Computed properties of Zr3BN (R32)

This crystal was derived from Zr3CN (R32; itself made from Zr3N2 by substitution) by replacing C by B.

Structure relaxed by r2SCAN in our DFT code. Relaxed separately: PBEsol (our DFT code).

Computing times, on virtual CPUs of a shared AMD EPYC server
Method | k-points | One run
r2SCAN (our DFT code) | 7×7×7 | 81 s on 1 CPU
PBEsol (our DFT code) | 7×7×7 | 31 s on 1 CPU
MS-B86bl (VASP) | 7×7×7 | not given
LAK (VASP) | 7×7×7 | not given
HSE06 (our DFT code) | 7×7×7 | 2.4 min on 8 CPUs
HSE12 (our DFT code) | 7×7×7 | 2.4 min on 8 CPUs
One run is the wall time to compute the 10-atom cell from scratch, at fixed geometry with those k-points, plus any analysis of its bands, orbitals and charges, which differs between methods.

The resistivity is only the part that phonons cause in a perfect, ordered crystal, by the Boltzmann equation with harmonic phonons and no thermal expansion. In tests, half of 74 compounds measured 1.1 to 2 times r2SCAN's value, or 1.2 to 2.1 times PBEsol's, in part from their defects. A quarter measured more, carbides often several times as much, and a few about a third less than was computed. With a mean free path under about 3 nm a real metal's resistivity begins to saturate. That is left out, and may be why PBEsol puts titanium's and vanadium's about 25% high. Vanadium's is 60% high in r2SCAN, which makes its coupling too strong. The mean over directions is the inverse of the mean conductivity, and is near a polycrystal's value.

The crystal is trigonal (R32). Its primitive cell in extended XYZ format, in Å:
10
Lattice="2.9198 1.6857 5.2472 -2.9198 1.6857 5.2472 0 -3.3715 5.2472" pbc="T T T"
B 0 0 8.955
B 0 0 6.787
N 0 0 1.387
N 0 0 14.354
Zr 1.06 1.686 5.247
Zr 0.93 -1.761 5.247
Zr -1.99 0.075 5.247
Zr -1.037 1.796 7.871
Zr -1.037 -1.796 7.871
Zr 2.074 0 7.871

At 0 K, r2SCAN finds no imaginary vibration in a supercell of 80 atoms.

Formation energy (eV/atom): r2SCAN gives −1.031, PBEsol gives −1.015
Volume per atom (Å³): r2SCAN gives 15.50, PBEsol gives 15.08
Resistivity from phonons at 300 K (mean over directions), in μΩ cm: r2SCAN gives 122, PBEsol gives 91
Bulk modulus (GPa): PBEsol gives 170

It has no band gap in r2SCAN, and the states at the Fermi level are mainly Zr d. It has none in HSE06 or HSE12 either.